Relaxed structures: Ga3AlAs2Sb2

In Ga3AlAs2Sb2, one Ga atom in 12 (site 3 of 3) was replaced by Zn, In or Pb. All runs used one cell of 32 atoms, in which the atoms and the lattice relaxed.

Ga3AlAs2Sb2 (Pm), relaxed in PBE0-1/3:
{"group": "Pm", "cell": {"a": 7.213, "b": 4.165, "c": 7.228, "beta": 109.47}, "sites": [["Al", "1b", 0.9947, 0.5, 0.4832], ["As", "1a", 0.1255, 0, 0.3751], ["As", "1b", 0.6248, 0.5, 0.375], ["Ga", "1a", 0.006, 0, 0.0151], ["Ga", "1a", 0.496, 0, 0.4876], ["Ga", "1b", 0.5038, 0.5, 0.0151], ["Sb", "1a", 0.6253, 0, 0.8759], ["Sb", "1b", 0.1239, 0.5, 0.873]]}

Zn substituting for Ga (site 3 of 3) in Ga3AlAs2Sb2 (Pm), 1 in 12, relaxed in r2SCAN:
32
Lattice="4.8789 0 6.8112 2.4007 -8.3143 -6.7839 2.4007 8.3143 -6.7839" pbc="T T T"
Ga 7.16 -0.024 -10.179
Zn 3.775 -2.079 -10.116
Ga 3.706 2.048 -10.129
As 6.022 2.063 -9.323
Ga 2.506 -4.166 -6.764
Al 5.957 -2.079 -6.824
Ga 2.506 0.009 -6.764
Al 5.921 2.074 -6.808
Ga 2.501 4.182 -6.73
As 4.82 -4.151 -5.934
Sb 8.437 -2.079 -5.869
As 4.82 -0.006 -5.934
Sb 8.447 2.071 -5.918
As 4.825 4.158 -5.923
Ga 4.757 -4.173 -3.408
Ga 1.321 -2.079 -3.356
Ga 4.757 0.016 -3.408
Ga 4.76 4.181 -3.395
Ga 1.305 2.109 -3.346
Sb 7.259 -4.111 -2.549
As 3.631 -2.079 -2.542
Sb 7.259 -0.046 -2.549
As 3.621 2.094 -2.539
Sb 7.273 4.148 -2.523
As 3.642 6.236 -2.533
Al 3.524 -2.079 -0.025
Al 3.52 2.083 -0.024
Ga 0.1 -0.025 0.054
Sb 6.053 -2.079 0.858
As 2.424 -0.001 0.861
Sb 6.047 2.086 0.866
Sb 4.872 0.009 4.261

Zn substituting for Ga (site 3 of 3) in Ga3AlAs2Sb2 (Pm), 1 in 12, relaxed in PBEsol:
32
Lattice="4.8664 0 6.7956 2.3937 -8.2898 -6.7678 2.3937 8.2898 -6.7678" pbc="T T T"
Ga 7.143 -0.022 -10.156
Zn 3.772 -2.072 -10.089
Ga 3.696 2.039 -10.105
As 6.01 2.057 -9.303
Ga 2.497 -4.156 -6.75
Al 5.941 -2.072 -6.808
Ga 2.497 0.011 -6.75
Al 5.903 2.067 -6.793
Ga 2.491 4.173 -6.714
As 4.805 -4.138 -5.917
As 4.805 -0.007 -5.917
Sb 8.421 2.064 -5.903
As 4.81 4.145 -5.905
Sb 8.409 -2.072 -5.843
Ga 4.745 -4.161 -3.4
Ga 4.745 0.016 -3.4
Ga 4.749 4.167 -3.388
Ga 1.318 -2.072 -3.349
Ga 1.302 2.106 -3.337
Sb 7.24 -4.09 -2.545
As 3.626 -2.072 -2.538
Sb 7.24 -0.055 -2.545
As 3.616 2.088 -2.535
Sb 7.252 4.135 -2.517
As 3.635 6.217 -2.528
Al 3.513 -2.072 -0.026
Al 3.509 2.078 -0.025
Ga 0.098 -0.028 0.053
Sb 6.034 -2.072 0.855
As 2.416 0 0.863
Sb 6.027 2.081 0.864
Sb 4.858 0.01 4.251

In substituting for Ga (site 3 of 3) in Ga3AlAs2Sb2 (Pm), 1 in 12, relaxed in r2SCAN:
32
Lattice="4.8644 0 6.862 2.4162 -8.3912 -6.8507 2.4162 8.3912 -6.8507" pbc="T T T"
Ga 7.223 0.012 -10.304
In 3.727 -2.098 -10.239
Ga 3.728 2.082 -10.244
As 6.04 2.075 -9.417
Al 5.953 -2.098 -6.885
Al 5.945 2.092 -6.883
Ga 2.493 -4.214 -6.771
Ga 2.493 0.018 -6.771
Ga 2.531 4.18 -6.84
As 4.836 -4.195 -5.994
As 4.836 -0.001 -5.994
Sb 8.466 2.071 -5.973
As 4.85 4.194 -5.996
Ga 4.726 -4.213 -3.453
Ga 4.726 0.017 -3.453
Ga 4.807 4.184 -3.453
Ga 1.314 -2.098 -3.399
Ga 1.312 2.113 -3.393
As 3.631 -2.098 -2.57
As 3.624 2.121 -2.566
Sb 7.317 4.186 -2.578
Sb 7.195 -4.286 -2.501
Sb 7.195 0.091 -2.501
As 3.768 6.293 -2.535
Al 3.531 -2.098 -0.037
Ga 0.114 0.015 0.011
Al 3.529 2.103 -0.032
Sb 6.071 6.293 0.745
Sb 6.054 -2.098 0.865
As 2.434 0.001 0.855
Sb 6.05 2.124 0.878
Sb 4.901 0.01 4.273

In substituting for Ga (site 3 of 3) in Ga3AlAs2Sb2 (Pm), 1 in 12, relaxed in PBEsol:
32
Lattice="4.856 0 6.8486 2.4079 -8.3676 -6.8344 2.4079 8.3676 -6.8344" pbc="T T T"
Ga 7.203 0.012 -10.275
In 3.716 -2.092 -10.219
Ga 3.72 2.073 -10.223
As 6.026 2.069 -9.394
Al 5.93 -2.092 -6.868
Al 5.925 2.087 -6.867
Ga 2.488 -4.201 -6.754
Ga 2.488 0.018 -6.754
Ga 2.526 4.168 -6.826
As 4.823 -4.183 -5.972
As 4.823 0 -5.972
Sb 8.441 2.065 -5.959
As 4.836 4.183 -5.974
Ga 4.713 -4.2 -3.442
Ga 1.312 -2.092 -3.393
Ga 4.713 0.016 -3.442
Ga 1.312 2.111 -3.388
Ga 4.795 4.171 -3.44
As 3.623 -2.092 -2.563
As 3.618 2.114 -2.56
Sb 7.299 4.172 -2.571
Sb 7.176 -4.273 -2.491
Sb 7.176 0.089 -2.491
As 3.759 6.276 -2.529
Al 3.52 -2.092 -0.036
Ga 0.118 0.016 0.009
Al 3.517 2.096 -0.032
Sb 6.054 6.276 0.741
Sb 6.036 -2.092 0.864
As 2.428 0.001 0.861
Sb 6.033 2.119 0.876
Sb 4.892 0.012 4.264

In substituting for Ga (site 3 of 3) in Ga3AlAs2Sb2 (Pm), 1 in 12, relaxed in PBE0-1/3:
32
Lattice="4.8455 0 6.8318 2.4172 -8.3616 -6.8279 2.4172 8.3616 -6.8279" pbc="T T T"
Ga 7.214 0.011 -10.268
In 3.724 -2.09 -10.212
Ga 3.728 2.077 -10.215
As 6.035 2.069 -9.385
Al 5.947 -2.09 -6.861
Al 5.94 2.086 -6.858
Ga 2.495 -4.198 -6.755
Ga 2.495 0.017 -6.755
Ga 2.531 4.166 -6.821
As 4.829 -4.18 -5.97
As 4.829 -0.001 -5.97
Sb 8.454 2.066 -5.964
As 4.842 4.18 -5.972
Ga 4.721 -4.197 -3.44
Ga 1.313 -2.09 -3.392
Ga 4.721 0.016 -3.44
Ga 1.311 2.104 -3.387
Ga 4.796 4.17 -3.44
As 3.624 -2.09 -2.561
As 3.618 2.112 -2.557
Sb 7.3 4.172 -2.579
Sb 7.184 -4.268 -2.506
Sb 7.184 0.087 -2.506
As 3.75 6.271 -2.528
Al 3.526 -2.09 -0.035
Ga 0.114 0.015 0.007
Al 3.523 2.095 -0.03
Sb 6.056 6.271 0.734
Sb 6.041 -2.09 0.852
As 2.425 0.001 0.856
Sb 6.037 2.115 0.864
Sb 4.882 0.009 4.249

Pb substituting for Ga (site 3 of 3) in Ga3AlAs2Sb2 (Pm), 1 in 12, relaxed in r2SCAN:
32
Lattice="4.8946 0 6.9003 2.4181 -8.4003 -6.8797 2.4181 8.4003 -6.8797" pbc="T T T"
Pb 3.843 -2.1 -10.384
Ga 3.754 2.06 -10.302
As 6.055 2.068 -9.43
Al 5.89 -2.1 -6.851
Al 5.947 2.099 -6.897
Ga 2.546 4.158 -6.899
Ga 2.48 -4.211 -6.803
Ga 2.48 0.011 -6.803
As 4.82 -4.215 -5.996
As 4.82 0.014 -5.996
Sb 8.485 2.07 -6
As 4.851 4.205 -5.995
Ga 4.705 -4.215 -3.452
Ga 4.705 0.014 -3.452
Ga 4.855 -8.368 -3.437
Ga 1.322 -2.1 -3.412
Ga 1.335 2.14 -3.422
Ga 4.855 4.168 -3.437
As 3.632 -2.1 -2.555
As 3.637 2.133 -2.551
Sb 7.378 4.168 -2.599
Sb 7.188 -4.304 -2.504
Sb 7.188 0.104 -2.504
As 3.95 6.3 -2.408
Al 3.533 -2.1 -0.021
Ga 0.128 0.042 -0.019
Al 3.529 2.101 -0.017
Sb 6.05 6.3 0.55
Sb 6.065 -2.1 0.883
As 2.432 -0.005 0.885
Sb 6.066 2.13 0.88
Sb 4.96 0.032 4.281

Pb substituting for Ga (site 3 of 3) in Ga3AlAs2Sb2 (Pm), 1 in 12, relaxed in PBEsol:
32
Lattice="4.8799 0 6.8821 2.4105 -8.3768 -6.8612 2.4105 8.3768 -6.8612" pbc="T T T"
Pb 3.841 -2.094 -10.38
Ga 3.747 2.05 -10.278
As 6.043 2.064 -9.404
Al 5.924 2.096 -6.878
Ga 2.541 4.143 -6.882
Ga 2.471 -4.198 -6.786
Al 5.849 -2.094 -6.824
Ga 2.471 0.009 -6.786
As 4.8 -4.209 -5.97
As 4.8 0.02 -5.97
Sb 8.453 2.065 -5.987
As 4.834 4.195 -5.968
Ga 4.842 -8.343 -3.423
Ga 4.694 -4.201 -3.438
Ga 1.319 -2.094 -3.401
Ga 4.694 0.012 -3.438
Ga 1.336 2.138 -3.417
Ga 4.842 4.155 -3.423
Sb 7.357 4.153 -2.593
Sb 7.172 -4.285 -2.499
As 3.625 -2.094 -2.546
Sb 7.172 0.096 -2.499
As 3.632 2.124 -2.543
As 3.943 6.283 -2.396
Al 3.518 -2.094 -0.018
Ga 0.13 0.046 -0.02
Al 3.514 2.092 -0.017
Sb 6.023 6.283 0.519
Sb 6.042 -2.094 0.882
As 2.424 -0.006 0.893
Sb 6.043 2.123 0.874
Sb 4.947 0.035 4.268
